Relaxed structures: SnZrO3

One point defect at a time was put into SnZrO3: O vacancy; Sn vacancy; Zr interstitial. The perfect cell has 40 atoms. Its lattice was held, and the atoms relaxed.

SnZrO3 (R-3), relaxed in rVV10:
{"group": "R-3", "cell": {"a": 5.518, "c": 19.931}, "sites": [["O", "18f", 0.0004, 0.6534, 0.556], ["Sn", "6c", 0, 0, 0.3891], ["Zr", "6c", 0, 0, 0.1667]]}

A neutral O vacancy in SnZrO3 (R-3), 40-atom cell, relaxed in r2SCAN+rVV10:
39
Lattice="0 6.2638 6.7607 -5.4246 3.1319 -6.7607 -5.4246 -3.1319 6.7607" pbc="T T T"
Zr -5.448 3.129 -3.371
O -4.554 1.574 -2.274
O -7.24 3.188 -2.298
O -4.507 4.683 -2.295
Sn -2.677 1.534 -1.151
Sn -8.181 1.632 -1.174
Sn -5.468 6.268 -1.206
Sn -5.494 3.15 1.203
O -3.654 0.023 2.242
O -9.073 0.068 2.287
O -6.384 1.528 2.299
O -0.919 1.498 2.26
O -3.61 3.145 2.257
O -6.392 4.744 2.322
O -3.651 6.235 2.273
O -6.293 7.818 2.299
Zr -2.706 1.575 3.286
Zr -5.406 -0.003 3.382
Zr -8.129 1.518 3.446
Zr -2.708 4.693 3.351
Zr -5.402 6.267 3.403
Zr -8.128 4.752 3.493
O -4.556 -1.583 4.436
O -4.483 1.525 4.445
O -1.861 3.119 4.435
O -7.199 0.041 4.505
O -7.308 3.123 4.498
O -9.952 4.725 4.452
O -4.493 4.734 4.479
O -7.199 6.235 4.543
O -1.778 6.219 4.461
Sn -5.399 3.097 5.57
Sn -8.16 4.72 7.943
Sn -2.696 4.667 7.941
Sn -5.162 -0.013 8.081
O -6.372 1.617 9.014
O -3.619 3.052 9.039
O -6.303 4.718 9.022
Zr -5.45 3.125 10.07

A neutral O vacancy in SnZrO3 (R-3), 40-atom cell, relaxed in rVV10:
39
Lattice="0 6.3714 6.6437 -5.5178 3.1857 -6.6437 -5.5178 -3.1857 6.6437" pbc="T T T"
Zr -5.54 3.18 -3.33
O -4.658 1.617 -2.186
O -7.347 3.265 -2.223
O -4.569 4.739 -2.234
Sn -2.691 1.586 -1.057
Sn -8.34 1.682 -1.093
Sn -5.548 6.368 -1.127
Sn -5.576 3.23 1.123
O -3.716 0.056 2.143
O -9.25 0.095 2.187
O -6.511 1.541 2.195
O -0.954 1.503 2.183
O -3.638 3.201 2.187
O -3.735 6.315 2.221
O -6.372 7.938 2.238
O -6.507 4.859 2.267
Zr -2.749 1.602 3.243
Zr -5.498 -0.002 3.262
Zr -2.754 4.773 3.301
Zr -8.27 1.539 3.375
Zr -8.261 4.847 3.432
Zr -5.486 6.378 3.395
O -4.662 -1.593 4.372
O -7.311 0.056 4.413
O -4.556 1.515 4.383
O -7.481 3.17 4.435
O -1.916 3.171 4.403
O -10.102 4.831 4.419
O -1.794 6.306 4.433
O -4.553 4.829 4.461
O -7.32 6.319 4.524
Sn -5.507 3.11 5.533
Sn -2.729 4.734 7.744
Sn -8.31 4.78 7.745
Sn -5.26 -0.003 7.895
O -6.495 1.669 8.839
O -3.702 3.074 8.843
O -6.38 4.78 8.808
Zr -5.545 3.179 9.918

A neutral Sn vacancy in SnZrO3 (R-3), 40-atom cell, relaxed in r2SCAN+rVV10:
39
Lattice="0 6.2638 6.7607 -5.4246 3.1319 -6.7607 -5.4246 -3.1319 6.7607" pbc="T T T"
Zr -5.427 3.137 -3.375
O -4.616 1.442 -2.46
O -7.239 3.095 -2.281
O -4.384 4.289 -2.177
Sn -8.006 1.427 -1.269
Sn -2.91 1.516 -1.272
Sn -5.415 2.941 1.226
O -6.348 4.639 2.08
O -3.566 6.287 2.078
O -6.384 7.872 2.078
O -9.043 0.044 2.245
O -3.59 3.106 2.244
O -3.701 0.084 2.35
O -6.368 1.461 2.351
O -0.949 1.599 2.414
O -9.056 3.087 2.413
Zr -5.433 6.266 2.98
Zr -8.149 4.703 3.384
Zr -2.719 4.693 3.381
Zr -5.433 0.002 3.512
Zr -8.191 1.539 3.543
Zr -2.721 1.622 3.545
O -4.592 4.839 4.3
O -7.087 6.252 4.301
O -7.208 3.154 4.48
O -1.849 6.283 4.478
O -4.488 -1.531 4.585
O -7.233 -0.05 4.586
O -4.576 1.587 4.586
O -2.243 3.216 4.583
O -9.669 5.031 4.582
Sn -5.38 3.325 5.489
Sn -7.987 4.81 7.985
Sn -2.896 4.782 7.989
Sn -5.432 0.001 8.065
O -3.662 3.12 9.004
O -6.225 4.727 9.11
O -6.291 1.585 9.172
Zr -5.384 3.109 10.303

A neutral Sn vacancy in SnZrO3 (R-3), 40-atom cell, relaxed in rVV10:
39
Lattice="0 6.3714 6.6437 -5.5178 3.1857 -6.6437 -5.5178 -3.1857 6.6437" pbc="T T T"
Zr -5.514 3.202 -3.299
O -4.702 1.494 -2.342
O -7.353 3.183 -2.205
O -4.438 4.378 -2.103
Sn -8.202 1.492 -1.183
Sn -2.9 1.579 -1.185
Sn -5.511 3.08 1.143
O -6.479 4.771 2.058
O -3.661 6.347 2.058
O -6.437 7.999 2.055
O -9.223 0.063 2.167
O -3.745 0.092 2.23
O -6.493 1.499 2.231
O -3.622 3.175 2.169
O -0.964 1.603 2.331
O -9.192 3.153 2.333
Zr -5.526 6.373 3.025
Zr -5.526 0.002 3.346
Zr -8.302 4.783 3.35
Zr -2.76 4.764 3.349
Zr -8.325 1.568 3.466
Zr -2.769 1.644 3.467
O -4.646 4.915 4.304
O -7.228 6.341 4.303
O -7.365 3.199 4.441
O -1.858 6.366 4.445
O -4.621 -1.542 4.496
O -7.316 -0.008 4.495
O -4.639 1.558 4.495
O -2.279 3.243 4.544
O -9.858 5.127 4.546
Sn -5.474 3.31 5.458
Sn -8.195 4.844 7.788
Sn -2.869 4.821 7.789
Sn -5.526 0.005 7.873
O -3.731 3.139 8.815
O -6.339 4.785 8.878
O -6.42 1.624 8.98
Zr -5.482 3.166 10.116

A neutral Zr interstitial in SnZrO3 (R-3), 40-atom cell, relaxed in r2SCAN+rVV10:
41
Lattice="0 6.2638 6.7607 -5.4246 3.1319 -6.7607 -5.4246 -3.1319 6.7607" pbc="T T T"
Zr -5.377 3.269 -3.002
Zr -8.222 1.58 -2.798
O -4.451 1.59 -2.172
O -7.265 3.254 -2.073
O -4.393 4.785 -2.077
Sn -2.56 1.626 -1.185
Sn -5.372 6.405 -1.102
Sn -9.442 0.276 0.25
Sn -5.388 3.244 1.157
O -6.395 1.589 2.161
O -3.582 3.135 2.33
O -9.017 3.186 2.255
O -6.302 4.812 2.268
O -3.656 6.17 2.299
O -9.309 0.299 2.405
O -0.958 1.503 2.446
O -3.528 -0.067 2.56
O -6.388 7.953 2.651
Zr -5.52 0.002 3.13
Zr -8.107 4.693 3.312
Zr -8.121 1.644 3.375
Zr -2.699 4.689 3.445
Zr -2.771 1.633 3.494
Zr -5.33 6.28 3.459
O -7.222 0.042 4.343
O -4.785 -1.535 4.383
O -4.635 1.532 4.409
O -7.224 3.186 4.432
O -9.933 4.756 4.448
O -4.486 4.767 4.547
O -7.157 6.177 4.505
O -1.75 6.253 4.451
O -1.85 3.156 4.577
Sn -5.408 3.085 5.615
Sn -1.316 5.446 7.326
Sn -7.977 4.019 7.486
Sn -5.456 -0.191 7.857
O -6.314 4.649 8.833
O -6.428 1.586 9.021
O -3.541 3.265 9.3
Zr -5.486 3.1 9.962

A neutral Zr interstitial in SnZrO3 (R-3), 40-atom cell, relaxed in rVV10:
41
Lattice="0 6.3714 6.6437 -5.5178 3.1857 -6.6437 -5.5178 -3.1857 6.6437" pbc="T T T"
Zr -5.466 3.311 -2.938
Zr -8.342 1.605 -2.764
O -4.575 1.602 -2.066
O -7.39 3.297 -1.991
O -4.441 4.806 -1.969
Sn -2.635 1.667 -1.1
Sn -5.484 6.502 -1.033
Sn -9.67 0.292 0.184
Sn -5.51 3.276 1.075
O -6.511 1.582 2.109
O -9.12 3.208 2.173
O -3.613 3.172 2.242
O -6.426 4.912 2.196
O -3.769 6.28 2.226
O -9.442 0.269 2.381
O -0.964 1.502 2.401
O -3.578 -0.054 2.483
O -6.494 8.073 2.611
Zr -5.59 0.017 3.1
Zr -8.256 4.766 3.224
Zr -2.751 4.782 3.324
Zr -8.253 1.661 3.352
Zr -2.797 1.668 3.443
Zr -5.438 6.371 3.435
O -4.836 -1.564 4.341
O -7.304 0.066 4.331
O -10.115 4.827 4.347
O -4.672 1.542 4.384
O -7.381 3.251 4.394
O -1.778 6.346 4.395
O -1.916 3.239 4.509
O -4.54 4.862 4.501
O -7.304 6.272 4.459
Sn -5.461 3.146 5.589
Sn -1.433 5.577 7.156
Sn -8.091 4.155 7.327
Sn -5.499 -0.229 7.612
O -6.374 4.768 8.662
O -6.582 1.72 8.774
O -3.607 3.312 9.094
Zr -5.58 3.162 9.79
